Relaxed structures: MnCoNi2

In MnCoNi2, every Ni atom was replaced by Fe, Pd or Pt. Each began in the structure of MnCoNi2, and the atoms and the lattice relaxed within its symmetry.

MnCoPd2 (Pmmm), held on the lattice of MnCoNi2, spin-polarized, relaxed in PBEsol (VASP):
{"group": "Pmmm", "cell": {"a": 2.461, "b": 3.505, "c": 4.939}, "sites": [["Co", "1a", 0, 0, 0], ["Mn", "1c", 0, 0, 0.5], ["Pd", "2t", 0.5, 0.5, 0.2476]]}
